NbIrTiAl (F-43m)

NbIrTiAl was modelled from NbIrCuAl (F-43m) by replacing Cu by Ti.

How was it computed?
r2SCAN: meta-GGA DFT (our DFT code), gave the structure
HSE06: hybrid DFT (our DFT code), relaxed for itself
PBEsol: plane-wave DFT (VASP), relaxed for itself

Computing times, on virtual CPUs of a shared AMD EPYC server
Method | k-points | One run
r2SCAN (our DFT code) | 11×11×11 | 51 s on 1 CPU
PBEsol (VASP) | 11×11×11 | not given
r2SCAN+SOC (VASP) | 11×11×11 | not given
MN15-L (VASP) | 11×11×11 | not given
r2SCAN (our DFT code, second run) | 11×11×11 | 34 s on 1 CPU
HSE06 (our DFT code) | 9×9×9 | 47 s on 6 CPUs
HISS (our DFT code) | 9×9×9 | 51 s on 6 CPUs
RPA@PBEsol (VASP) | n/a | not given
One run is the wall time to compute the 4-atom cell from scratch, at fixed geometry with those k-points, plus any analysis of its bands, orbitals and charges, which differs between methods. The RPA's time for a cell covers about twenty starts of its program, on the primitive cell and several k-meshes, which count as one run.

r2SCAN tends to overstate a metal's moments. HSE06 tends to make a metal's bands too wide and its moments too large, so a GGA is often nearer to measurement. Bulk NbIrTiAl was computed with parallel spins. At its relaxed geometry under PBEsol, the lower of two antiparallel starts ends about 30 meV per magnetic atom lower, so the moment, gap and stability given are not the ground state's. That test may not hold for r2SCAN, which finds much larger moments.

Where are the atoms?
The crystal is cubic (F-43m). Its primitive cell in POSCAR format:
NbIrTiAl
1.0
0 3.1595 3.1595
3.1595 0 3.1595
3.1595 3.1595 0
Al Ti Nb Ir
1 1 1 1
Direct
0.5 0.5 0.5
0.25 0.25 0.25
0 0 0
0.75 0.75 0.75

What does the calculation predict?
Formation energy (eV/atom): r2SCAN gives −0.587, HSE06 gives −0.691, PBEsol gives −0.446
Spin moment per atom (μB): r2SCAN gives 0.74, HSE06 gives 0.75, PBEsol gives 0.52
Volume per atom (Å³): r2SCAN gives 15.77, HSE06 gives 15.59, PBEsol gives 15.37
Bulk modulus (GPa): HSE06 gives 196

It has no band gap in r2SCAN, and the states at the Fermi level are mainly Ti d and Nb d. It has none in HSE06 or HISS either. LDA in our DFT code disagrees on the spin moment per atom, giving 0.30 μB. All-electron LDA in the program FLEUR disagrees on the spin moment per atom, giving 0.31 μB.

What is known of its stability?
At 0 K, r2SCAN finds no imaginary vibration at the zone centre. The RPA's numerical error is about 5 meV per atom in a crystal with a clear gap and 15 in one without (40 in a magnetic metal), or at times three times that, so it doesn't resolve smaller differences. In RPA@PBEsol (VASP), at the r2SCAN geometry and so with some strain energy, this crystal's formation energy from the elements is −0.436 eV/atom.